Crystal record: SrZnH2F2 (Cmmm)

This crystal was derived from MgZnH2F2 (Cmmm; itself made from MgF2 by substitution) by replacing Mg by Sr.

Method
Structure relaxed by PBEsol in the program GPAW. Also run on that structure: r2SCAN+rVV10 (VASP) and PBE+D2 (Quantum ESPRESSO). Relaxed separately: the machine-learned potential PET-MAD-S 1.6+D3(BJ).

Computing times, on virtual CPUs of a shared server
Method | k-points | One run
PBEsol (GPAW) | 6×6×9 | 87 s on 2 CPUs
PBE+D2 (Quantum ESPRESSO) | 6×6×9 | not given
r2SCAN+rVV10 (VASP) | 6×6×9 | not given
PET-MAD-S 1.6+D3(BJ) | n/a | under 1 s on 1 CPU
One run is the wall time to compute the 6-atom cell from scratch, at fixed geometry with those k-points, plus any analysis of its bands, orbitals and charges, which differs between methods.

A machine-learned potential finds that this structure, once disturbed, distorts and gains at least 230 meV per atom.

Structure
The crystal is orthorhombic (Cmmm). Its primitive cell in extended XYZ format, in Å:
6
Lattice="3.5759 -3.7141 0 3.5759 3.7141 0 0 0 3.2469" pbc="T T T"
H 6.001 0 1.623
H 1.151 0 1.623
F 3.576 1.683 0
F 3.576 -1.683 0
Sr 3.576 0 1.623
Zn 0 0 0

Sr has 4 F at 2.34 and 2 H at 2.43 Å; Zn has 2 F at 2.03 and 4 H at 1.99 Å.

Properties
Property | Method and value
Band gap (eV) | PBEsol gives 0.58, r2SCAN+rVV10 gives 1.15, PBE+D2 gives 0.77
Formation energy (eV/atom) | PBEsol gives −1.506, PET-MAD-S 1.6+D3(BJ) gives −1.701
Volume per atom (Å³) | PBEsol gives 14.37, PET-MAD-S 1.6+D3(BJ) gives 14.43
Harmonic-mean hole mass (m_e) | PBEsol gives 0.39
Highest TO phonon at Γ (cm⁻¹) | PBEsol gives 1274, PET-MAD-S 1.6+D3(BJ) gives 1336

In PBEsol the gap is indirect; the valence edge is mainly H s.

Stability
At 0 K, PBEsol finds it unstable, with imaginary vibration at the zone centre (down to 1030i cm⁻¹).